ZrHfCu2 (Pmma)

ZrHfCu2 was modelled from ZrTiCu2 (P21/m; itself made from CuZr by substitution) by replacing Ti by Hf.

How was it computed?
The geometry is from PBE (VASP, 500 eV cutoff) under symmetry constraints. Values from the machine-learned potential PET-OMat-S follow a separate relaxation.

Computing times, on virtual CPUs of a shared server
Method | k-points | One run
PBE (VASP) | 12×9×4 | 4.2 min on 4 CPUs
PET-OMat-S | n/a | under 1 s on 1 CPU
One run is the wall time to compute the 8-atom cell from scratch, at fixed geometry with those k-points, plus any analysis of its bands, orbitals and charges, which differs between methods.

A machine-learned potential finds that this structure, once disturbed, distorts and gains at least 9 meV per atom. The density of states is a broadened average over interpolated bands, and can be 20% or more from the value at the Fermi level itself.

Where are the atoms?
Orthorhombic, Pmma (No. 51), with a = 4.138 Å, b = 3.219 Å, c = 10.440 Å
Hf 2e (1/4, 0, 0.6512)
Cu 2e (3/4, 0, 0.0711), 2f (1/4, 1/2, 0.4293)
Zr 2f (1/4, 1/2, 0.1553)

What does the calculation predict?
Property | Method and value
Formation energy (eV/atom) | PBE gives −0.127, PET-OMat-S gives −0.139
Volume per atom (Å³) | PBE gives 17.38, PET-OMat-S gives 17.26
Bulk modulus (GPa) | PET-OMat-S gives 120
Density of states at E_F (states/eV per atom) | PBE gives 0.90

It has no band gap in PBE, and the states at the Fermi level are mainly Zr d and Hf d.

What is known of its stability?
At 0 K, PET-OMat-S finds it unstable, with imaginary vibration in a supercell of 64 atoms (down to 41i cm⁻¹).